Relaxed structures: SnGe5Si2

In SnGe5Si2, every Ge atom was replaced by C or Pb. Each began in the structure of SnGe5Si2, and the atoms and the lattice relaxed within its symmetry.

SnGe5Si2 (Amm2), relaxed in vdW-DF2 (VASP):
{"group": "Amm2", "cell": {"a": 4.202, "b": 8.456, "c": 11.978}, "sites": [["Ge", "2a", 0, 0, 0.9951], ["Ge", "2b", 0.5, 0, 0.1245], ["Ge", "2b", 0.5, 0, 0.6344], ["Ge", "4e", 0.5, 0.2488, 0.7535], ["Si", "4d", 0, 0.2408, 0.8712], ["Sn", "2a", 0, 0, 0.4964]]}

SnGe5Si2 (Amm2), relaxed in HISS (our DFT code):
{"group": "Amm2", "cell": {"a": 4.019, "b": 8.067, "c": 11.406}, "sites": [["Ge", "2a", 0, 0, 0.9968], ["Ge", "2b", 0.5, 0, 0.1247], ["Ge", "2b", 0.5, 0, 0.6344], ["Ge", "4e", 0.5, 0.2493, 0.7526], ["Si", "4d", 0, 0.2408, 0.8708], ["Sn", "2a", 0, 0, 0.4974]]}

SnC5Si2 (Amm2), unstable to distortion according to a learned potential, relaxed in PBEsol (our DFT code):
{"group": "Amm2", "cell": {"a": 2.838, "b": 7.599, "c": 9.432}, "sites": [["C", "2a", 0, 0, 0.0218], ["C", "2b", 0.5, 0, 0.0715], ["C", "2b", 0.5, 0, 0.6791], ["C", "4e", 0.5, 0.1641, 0.7532], ["Si", "4d", 0, 0.2046, 0.8651], ["Sn", "2a", 0, 0, 0.4912]]}

SnC5Si2 (Amm2), unstable to distortion according to a learned potential, relaxed in HSE06 (our DFT code):
{"group": "Amm2", "cell": {"a": 2.818, "b": 7.828, "c": 9.431}, "sites": [["C", "2a", 0, 0, 0.0288], ["C", "2b", 0.5, 0, 0.0655], ["C", "2b", 0.5, 0, 0.6858], ["C", "4e", 0.5, 0.1616, 0.7544], ["Si", "4d", 0, 0.2133, 0.8593], ["Sn", "2a", 0, 0, 0.4924]]}

SnPb5Si2 (Amm2), relaxed in PBEsol (our DFT code):
{"group": "Amm2", "cell": {"a": 4.568, "b": 8.983, "c": 13.4}, "sites": [["Pb", "2a", 0, 0, 0.9856], ["Pb", "2b", 0.5, 0, 0.1232], ["Pb", "2b", 0.5, 0, 0.6207], ["Pb", "4e", 0.5, 0.2493, 0.2654], ["Si", "4d", 0, 0.2447, 0.3763], ["Sn", "2a", 0, 0, 0.4872]]}

SnPb5Si2 (Amm2), relaxed in vdW-DF2 (VASP):
{"group": "Amm2", "cell": {"a": 4.816, "b": 9.257, "c": 14.416}, "sites": [["Pb", "2a", 0, 0, 0.9855], ["Pb", "2b", 0.5, 0, 0.1213], ["Pb", "2b", 0.5, 0, 0.6183], ["Pb", "4e", 0.5, 0.2488, 0.2676], ["Si", "4d", 0, 0.243, 0.3765], ["Sn", "2a", 0, 0, 0.4868]]}

SnPb5Si2 (Amm2), relaxed in r2SCAN+SOC (our DFT code):
{"group": "Amm2", "cell": {"a": 4.587, "b": 9.069, "c": 13.399}, "sites": [["Pb", "2a", 0, 0, 0.9856], ["Pb", "2b", 0.5, 0, 0.1245], ["Pb", "2b", 0.5, 0, 0.6205], ["Pb", "4e", 0.5, 0.2496, 0.765], ["Si", "4d", 0, 0.2451, 0.3765], ["Sn", "2a", 0, 0, 0.4863]]}

SnPb5Si2 (Amm2), relaxed in HISS (our DFT code):
{"group": "Amm2", "cell": {"a": 4.54, "b": 9.03, "c": 13.169}, "sites": [["Pb", "2a", 0, 0, 0.9865], ["Pb", "2b", 0.5, 0, 0.1248], ["Pb", "2b", 0.5, 0, 0.6214], ["Pb", "4e", 0.5, 0.2498, 0.7636], ["Si", "4d", 0, 0.2459, 0.3764], ["Sn", "2a", 0, 0, 0.4872]]}

SnPb5Si2 (Amm2), relaxed in HSE06 (our DFT code):
{"group": "Amm2", "cell": {"a": 4.579, "b": 9.06, "c": 13.338}, "sites": [["Pb", "2a", 0, 0, 0.9864], ["Pb", "2b", 0.5, 0, 0.1242], ["Pb", "2b", 0.5, 0, 0.6208], ["Pb", "4e", 0.5, 0.25, 0.2644], ["Si", "4d", 0, 0.2455, 0.3764], ["Sn", "2a", 0, 0, 0.487]]}
